Relaxed structures: Si3Ge2Sn

One point defect at a time was put into Si3Ge2Sn: Si vacancy (next to 1 Si and 3 Sn); Ge-on-Sn antisite; H interstitial. The perfect cell has 24 atoms. Its lattice was held, and the atoms relaxed.

Si3Ge2Sn (P3m1), relaxed in PBEsol (GPAW):
{"group": "P3m1", "cell": {"a": 4.033, "c": 9.878}, "sites": [["Ge", "1b", "1/3", "2/3", 0.8315], ["Ge", "1c", "2/3", "1/3", 0.1521], ["Si", "1a", 0, 0, 0.5174], ["Si", "1a", 0, 0, 0.7542], ["Si", "1b", "1/3", "2/3", 0.0755], ["Sn", "1c", "2/3", "1/3", 0.4193]]}

A neutral Si vacancy (next to 1 Si and 3 Sn) in Si3Ge2Sn (P3m1), 24-atom cell, relaxed in PBEsol (GPAW):
23
Lattice="8.0656 0 0 -4.0328 6.985 0 0 0 9.8781" pbc="T T T"
Ge 4.029 2.318 1.626
Ge -2.04 5.782 1.715
Ge 2.034 5.782 1.715
Ge -0.003 2.182 1.786
Si -0.003 6.956 2.442
Si 1.992 3.442 2.45
Si 6.067 3.442 2.45
Si 4.029 6.829 2.734
Si 4.029 0.1 4.811
Si 2.078 3.492 4.803
Si 5.981 3.492 4.803
Sn 4.029 5.14 5.454
Sn 1.709 1.035 5.639
Sn 6.35 1.035 5.639
Sn -0.003 4.674 5.695
Ge 4.029 4.737 8.245
Ge 2.008 1.165 8.333
Ge 6.051 1.165 8.333
Ge -0.003 4.638 8.42
Si 4.029 2.374 9.022
Si -2.032 5.839 9.138
Si 2.025 5.839 9.138
Si -0.003 2.275 9.195

A neutral Ge-on-Sn antisite in Si3Ge2Sn (P3m1), 24-atom cell, relaxed in PBEsol (GPAW):
{"group": "P3m1", "cell": {"a": 8.066, "c": 9.878}, "sites": [["Ge", "1a", 0, 0, 0.5782], ["Ge", "1a", 0, 0, 0.8339], ["Ge", "1b", "1/3", "2/3", 0.1749], ["Ge", "3d", 0.0002, 0.5001, 0.8483], ["Ge", "3d", 0.3311, 0.1655, 0.1665], ["Si", "1b", "1/3", "2/3", 0.9281], ["Si", "1c", "2/3", "1/3", 0.2422], ["Si", "1c", "2/3", "1/3", 0.4804], ["Si", "3d", 0.1598, 0.3196, 0.4881], ["Si", "3d", 0.1652, 0.3304, 0.2496], ["Si", "3d", 0.3306, 0.1653, 0.9213], ["Sn", "3d", 0.0001, 0.5, 0.5803]]}

A neutral H interstitial in Si3Ge2Sn (P3m1), 24-atom cell, spin-polarized, relaxed in PBEsol (GPAW):
{"group": "P3m1", "cell": {"a": 8.066, "c": 9.878}, "sites": [["Ge", "1b", "1/3", "2/3", 0.8342], ["Ge", "1c", "2/3", "1/3", 0.1564], ["Ge", "3d", 0.1724, 0.3449, 0.1609], ["Ge", "3d", 0.33, 0.165, 0.8413], ["H", "1a", 0, 0, 0.0227], ["Si", "1a", 0, 0, 0.1872], ["Si", "1a", 0, 0, 0.4467], ["Si", "1c", "2/3", "1/3", 0.9109], ["Si", "3d", 0.1684, 0.3368, 0.9158], ["Si", "3d", 0.5007, 0.0013, 0.2395], ["Si", "3d", 0.5023, 0.0046, 0.4759], ["Sn", "1b", "1/3", "2/3", 0.5684], ["Sn", "3d", 0.3211, 0.1606, 0.5715]]}
